Relaxed structures: V5Au

One point defect at a time was put into V5Au: Au-on-V antisite (site 2 of 3); Au vacancy; V-on-Au antisite. The perfect cell has 24 atoms. Its lattice was held, and the atoms relaxed.

V5Au (Cmmm), relaxed in r2SCAN:
{"group": "Cmmm", "cell": {"a": 4.411, "b": 12.262, "c": 3.067}, "sites": [["Au", "2c", 0, 0.5, 0.5], ["V", "2a", 0, 0, 0], ["V", "4i", 0, 0.3189, 0], ["V", "4j", 0, 0.164, 0.5]]}

V5Au (Cmmm), relaxed in PBEsol:
{"group": "Cmmm", "cell": {"a": 4.364, "b": 12.206, "c": 3.05}, "sites": [["Au", "2c", 0, 0.5, 0.5], ["V", "2a", 0, 0, 0], ["V", "4i", 0, 0.3191, 0], ["V", "4j", 0, 0.1637, 0.5]]}

V5Au (Cmmm), relaxed in r2SCAN+D3(BJ)-ATM:
{"group": "Cmmm", "cell": {"a": 4.396, "b": 12.227, "c": 3.059}, "sites": [["Au", "2c", 0, 0.5, 0.5], ["V", "2a", 0, 0, 0], ["V", "4i", 0, 0.319, 0], ["V", "4j", 0, 0.1639, 0.5]]}

A neutral Au-on-V antisite (site 2 of 3) in V5Au (Cmmm), 24-atom cell, relaxed in r2SCAN:
24
Lattice="2.2056 -6.1311 3.0674 2.2056 6.1311 3.0674 -4.4111 0 6.1347" pbc="T T T"
V 0 -0.005 3.067
V 2.19 2.22 3.071
V 0.043 -1.994 4.545
Au -2.208 0.084 4.536
V 2.187 -4.101 4.6
Au 2.21 -0.014 4.604
V 0.019 2.03 4.602
V 2.162 4.137 4.658
V 0.016 -3.911 6.131
Au -2.206 -2.163 6.135
V 2.206 -2.198 6.135
V -0.045 -0.041 6.101
V -2.206 2.232 6.135
V 2.206 2.168 6.135
V -4.366 -0.041 6.168
V 0.006 3.908 6.177
V 0.018 1.91 7.6
V -2.259 4.126 7.622
V -2.224 -4.221 7.736
V 0.054 -2.005 7.714
Au 2.202 -0.014 7.665
Au -2.204 0.084 7.734
V -2.211 -2.223 9.159
V 0 0.033 9.202

A neutral Au-on-V antisite (site 2 of 3) in V5Au (Cmmm), 24-atom cell, relaxed in PBEsol:
24
Lattice="2.182 -6.1029 3.0496 2.182 6.1029 3.0496 -4.364 0 6.0993" pbc="T T T"
V 0 -0.008 3.05
V 2.167 2.213 3.053
V 0.048 -1.983 4.517
Au -2.184 0.083 4.513
V 2.166 -4.087 4.573
Au 2.186 -0.011 4.569
V 0.016 2.016 4.576
V 2.134 4.12 4.632
V 0.015 -3.89 6.096
Au -2.182 -2.156 6.099
V 2.182 -2.18 6.099
V -4.323 -0.041 6.132
V -0.041 -0.041 6.067
V -2.182 2.218 6.099
V 2.182 2.155 6.099
V 0.008 3.893 6.147
Au 2.178 -0.011 7.63
V 0.018 1.895 7.552
V -2.239 4.111 7.574
V -2.2 -4.207 7.696
V 0.057 -1.992 7.674
Au -2.18 0.083 7.686
V -2.19 -2.21 9.101
V 0 0.03 9.149

A neutral Au vacancy in V5Au (Cmmm), 24-atom cell, relaxed in r2SCAN:
{"group": "C2/m", "cell": {"a": 7.556, "b": 12.262, "c": 7.556, "beta": 108.56}, "sites": [["Au", "2d", 0, 0.5, 0.5], ["Au", "4i", 0.246, 0.5, 0.2531], ["V", "4g", 0, 0.3368, 0], ["V", "4h", 0, 0.161, 0.5], ["V", "4i", 0.1188, 0, 0.3488], ["V", "4i", 0.1539, 0.5, 0.881], ["V", "8j", 0.1132, 0.173, 0.8871], ["V", "8j", 0.1261, 0.3206, 0.3745], ["V", "8j", 0.2432, 0.331, 0.7461]]}

A neutral Au vacancy in V5Au (Cmmm), 24-atom cell, relaxed in PBEsol:
{"group": "C2/m", "cell": {"a": 7.5, "b": 12.206, "c": 7.5, "beta": 108.83}, "sites": [["Au", "2d", 0, 0.5, 0.5], ["Au", "4i", 0.2443, 0.5, 0.2547], ["V", "4g", 0, 0.3372, 0], ["V", "4h", 0, 0.1603, 0.5], ["V", "4i", 0.118, 0, 0.3475], ["V", "4i", 0.1551, 0.5, 0.8822], ["V", "8j", 0.1138, 0.1724, 0.8868], ["V", "8j", 0.1252, 0.3202, 0.3747], ["V", "8j", 0.2435, 0.331, 0.7465]]}

A neutral V-on-Au antisite in V5Au (Cmmm), 24-atom cell, relaxed in r2SCAN:
{"group": "C2/m", "cell": {"a": 7.556, "b": 12.262, "c": 7.556, "beta": 108.56}, "sites": [["Au", "2d", 0, 0.5, 0.5], ["Au", "4i", 0.2477, 0, 0.7531], ["V", "2a", 0, 0, 0], ["V", "4g", 0, 0.3361, 0], ["V", "4h", 0, 0.1646, 0.5], ["V", "4i", 0.1245, 0, 0.3685], ["V", "4i", 0.1356, 0.5, 0.8748], ["V", "8j", 0.1163, 0.1757, 0.8812], ["V", "8j", 0.1263, 0.3201, 0.375], ["V", "8j", 0.2487, 0.335, 0.7507]]}

A neutral V-on-Au antisite in V5Au (Cmmm), 24-atom cell, relaxed in PBEsol:
{"group": "C2/m", "cell": {"a": 7.5, "b": 12.206, "c": 7.5, "beta": 108.83}, "sites": [["Au", "2d", 0, 0.5, 0.5], ["Au", "4i", 0.2484, 0, 0.7525], ["V", "2a", 0, 0, 0], ["V", "4g", 0, 0.3361, 0], ["V", "4h", 0, 0.1643, 0.5], ["V", "4i", 0.1242, 0, 0.3667], ["V", "4i", 0.1367, 0.5, 0.8752], ["V", "8j", 0.1165, 0.1755, 0.8813], ["V", "8j", 0.1264, 0.3203, 0.375], ["V", "8j", 0.2483, 0.3347, 0.7506]]}

A neutral V-on-Au antisite in V5Au (Cmmm), 24-atom cell, relaxed in r2SCAN+D3(BJ)-ATM:
{"group": "C2/m", "cell": {"a": 7.534, "b": 12.227, "c": 7.534, "beta": 108.6}, "sites": [["Au", "2d", 0, 0.5, 0.5], ["Au", "4i", 0.2478, 0, 0.753], ["V", "2a", 0, 0, 0], ["V", "4g", 0, 0.3362, 0], ["V", "4h", 0, 0.1645, 0.5], ["V", "4i", 0.1245, 0, 0.3683], ["V", "4i", 0.1355, 0.5, 0.8749], ["V", "8j", 0.1164, 0.1757, 0.8812], ["V", "8j", 0.1263, 0.3202, 0.375], ["V", "8j", 0.2486, 0.335, 0.7507]]}
